Relaxed structures: Ag2CO3

The amount of Lu in Ag2CO3 was varied, by putting it in place of one Ag atom in cells of 36, 24 and 12 atoms. In each cell the atoms and the lattice relaxed.

Ag2CO3 (P21/m), relaxed in r2SCAN+D3(BJ):
{"group": "P2_1/m", "cell": {"a": 3.125, "b": 9.606, "c": 4.874, "beta": 92.29}, "sites": [["Ag", "4f", 0.2349, 0.5727, 0.2], ["C", "2e", 0.2169, 0.25, 0.2838], ["O", "2e", 0.0498, 0.25, 0.036], ["O", "4f", 0.3004, 0.1344, 0.4059]]}

Lu substituting for Ag in Ag2CO3 (P21/m), 8.33% Lu, relaxed in r2SCAN:
36
Lattice="-3.5767 -0.0412 5.2887 5.9977 -0.2023 4.769 -0.1564 9.7548 -0.221" pbc="T T T"
O -0.081 2.31 0.145
Ag 0.804 9.1 0.677
Lu 0.609 5.618 1.207
C 0.429 2.383 1.333
O 0.59 3.563 1.847
O 0.736 1.345 1.985
O -0.97 6.55 2.287
O 2.065 6.244 2.609
O 1.947 8.454 2.736
O -1.268 8.721 2.66
C -0.869 7.588 3.095
C 2.264 7.346 3.276
Ag 2.154 0.689 3.94
Ag -1.057 0.824 4.083
Ag -1.412 4.476 4.08
Ag 1.178 3.734 4.199
O -0.372 7.399 4.242
O 2.778 7.27 4.448
O -3.432 7.087 4.957
O 2.821 2.387 5.129
Ag 2.964 5.355 5.592
O -0.458 2.13 5.659
Ag 0.164 8.893 5.654
Ag 3.236 9.06 5.727
Ag 0.106 5.167 6.242
C 3.294 2.417 6.326
C 0.062 1.975 6.82
O 3.519 3.582 6.855
O 3.553 1.344 6.971
O 0.441 0.787 7.225
O 0.196 2.971 7.594
O 1.67 7.952 7.959
O 1.601 5.739 8.076
C 1.935 6.882 8.575
Ag 1.786 0.26 9.042
Ag 1.782 3.807 9.038

Lu substituting for Ag in Ag2CO3 (P21/m), 8.33% Lu, relaxed in PBEsol:
36
Lattice="-3.7114 0.0039 5.416 5.8862 -0.2151 4.6538 -0.2096 9.6419 -0.176" pbc="T T T"
O -0.145 2.242 0.161
Lu 0.485 5.495 1.301
C 0.372 2.276 1.36
O 0.51 3.437 1.921
O 0.693 1.21 1.96
O -1.046 6.537 2.33
O 1.99 6.201 2.585
O 1.895 8.421 2.724
O -1.522 8.649 2.837
C -0.956 7.549 3.169
C 2.181 7.3 3.262
Ag 2.012 0.723 3.909
Ag -1.202 0.817 4.185
Ag -1.652 4.535 4.19
Ag 0.863 3.696 4.291
O -0.316 7.365 4.252
O 2.669 7.211 4.451
O 2.594 2.424 5.074
O -3.552 6.996 5.138
Ag 2.718 5.321 5.546
Ag 0.097 8.842 5.676
Ag 3.131 9.017 5.656
O -0.745 2.129 5.751
Ag -2.786 8.939 6.047
C 3.124 2.447 6.256
Ag -0.118 5.181 6.32
O 3.321 3.62 6.794
O 3.466 1.377 6.864
C -0.117 1.97 6.868
O 0.393 0.809 7.203
O -0.007 2.962 7.655
O 1.354 7.861 8.068
O 1.318 5.645 8.158
C 1.66 6.791 8.666
Ag 1.563 0.22 9.115
Ag 1.531 3.759 9.106

Lu substituting for Ag in Ag2CO3 (P21/m), 12.5% Lu, relaxed in r2SCAN:
24
Lattice="-2.7666 0.2431 -4.8075 3.5921 0.1168 -5.1615 0.2055 -10.0894 0.3585" pbc="T T T"
C 1.173 -7.247 -8.343
O 1.346 -5.998 -7.981
O 1.501 -8.183 -7.558
O 0.274 -2.961 -7.445
O 0.075 -0.768 -7.173
C 0.331 -1.916 -6.649
Ag 2.455 -5.794 -5.804
Ag 3.247 -9.512 -5.681
Ag -0.289 -5.629 -5.697
Ag 0.068 -9.023 -5.561
O 0.642 -2.08 -5.439
O -2.369 -2.542 -5.105
O 3.409 -7.671 -4.688
O 0.144 -7.558 -4.011
Ag 1.18 -0.484 -4.05
Ag 1.216 -4.391 -3.86
Ag -1.688 -0.319 -3.736
Lu -2.024 -4.122 -3.577
C 0.705 -7.624 -2.866
O 1.176 -8.752 -2.42
O -0.403 -3.606 -2.214
O 0.777 -6.558 -2.147
O -0.428 -1.426 -1.878
C -0.145 -2.593 -1.442

Lu substituting for Ag in Ag2CO3 (P21/m), 12.5% Lu, relaxed in PBEsol:
24
Lattice="-2.7412 0.2513 -4.7652 3.5741 0.1472 -5.1234 0.1716 -10.0404 0.3935" pbc="T T T"
C 1.161 -7.205 -8.271
O 1.328 -5.962 -7.878
O 1.485 -8.164 -7.507
O 0.269 -2.935 -7.359
O 0.012 -0.743 -7.077
C 0.314 -1.886 -6.561
Ag 2.443 -5.719 -5.745
Ag 3.19 -9.448 -5.599
Ag -0.285 -5.566 -5.636
Ag 0.01 -8.968 -5.458
O 0.664 -2.052 -5.355
O -2.347 -2.495 -5.017
O 3.37 -7.605 -4.67
O 0.122 -7.474 -3.972
Ag 1.168 -0.436 -4.024
Ag 1.209 -4.32 -3.818
Ag -1.673 -0.343 -3.729
Lu -2.012 -4.121 -3.523
C 0.701 -7.544 -2.831
O 1.192 -8.667 -2.393
O -0.395 -3.596 -2.17
O 0.771 -6.469 -2.112
O -0.483 -1.412 -1.841
C -0.16 -2.571 -1.397

Lu substituting for Ag in Ag2CO3 (P21/m), 12.5% Lu, relaxed in r2SCAN+D3(BJ):
24
Lattice="-2.738 0.2246 -4.7923 3.5191 0.0856 -5.1257 0.2218 -10.0412 0.3104" pbc="T T T"
C 1.142 -7.278 -8.326
O 1.303 -6.037 -7.927
O 1.476 -8.235 -7.57
O 0.264 -3.001 -7.398
O 0.023 -0.816 -7.11
C 0.306 -1.96 -6.596
Ag 2.441 -5.773 -5.788
Ag 3.144 -9.471 -5.736
Ag -0.299 -5.595 -5.707
Ag 0.051 -9.011 -5.573
O 0.633 -2.121 -5.39
O -2.336 -2.512 -5.072
O 3.354 -7.654 -4.69
O 0.151 -7.518 -4.064
Ag 1.157 -0.506 -4.018
Ag 1.202 -4.352 -3.87
Ag -1.725 -0.384 -3.787
Lu -1.965 -4.135 -3.575
C 0.703 -7.583 -2.914
O 1.171 -8.708 -2.465
O 0.769 -6.516 -2.197
O -0.367 -3.609 -2.185
O -0.43 -1.423 -1.896
C -0.133 -2.573 -1.435

Lu substituting for Ag in Ag2CO3 (P21/m), 25% Lu, relaxed in r2SCAN:
12
Lattice="-3.4528 0.152 0.3295 0.6938 -0.1257 -4.7664 0.4495 -10.2231 -0.2097" pbc="T T T"
O 0.674 -7.887 -4.673
Ag -1.579 -0.547 -3.702
Lu -1.983 -4.429 -3.369
C -2.206 -7.688 -3.199
O -1.989 -6.502 -2.688
O -1.867 -8.74 -2.568
O -0.083 -3.463 -2.49
O -0.551 -1.412 -1.818
C -0.03 -2.534 -1.544
Ag -0.123 -9.561 -1.124
Ag -1.196 -5.788 -0.607
O -2.925 -2.629 -0.099

Lu substituting for Ag in Ag2CO3 (P21/m), 25% Lu, relaxed in PBEsol:
12
Lattice="-3.4366 0.1054 0.3207 0.6799 -0.1009 -4.7446 0.3154 -10.1487 -0.1757" pbc="T T T"
O 0.59 -7.816 -4.644
Ag -1.588 -0.577 -3.687
Lu -2.034 -4.417 -3.346
C -2.269 -7.668 -3.172
O -2.027 -6.475 -2.68
O -1.952 -8.72 -2.53
O -0.167 -3.422 -2.474
O -0.622 -1.367 -1.794
C -0.103 -2.5 -1.521
Ag -0.27 -9.513 -1.043
Ag -1.226 -5.744 -0.62
O -2.979 -2.648 -0.086

Lu substituting for Ag in Ag2CO3 (P21/m), 25% Lu, relaxed in r2SCAN+D3(BJ):
12
Lattice="-3.3819 0.2003 0.3104 0.6619 -0.145 -4.6842 0.5761 -10.3337 -0.2232" pbc="T T T"
O 0.546 -8.018 -4.568
Ag -1.703 -0.541 -3.523
Lu -1.856 -4.48 -3.333
C -2.187 -7.75 -3.158
O -1.915 -6.555 -2.693
O -1.824 -8.787 -2.52
O 0.016 -3.487 -2.472
O -0.159 -1.357 -1.906
C 0.164 -2.536 -1.559
Ag -0.108 -9.701 -1.094
Ag -1.091 -5.846 -0.652
O -2.747 -2.612 -0.104
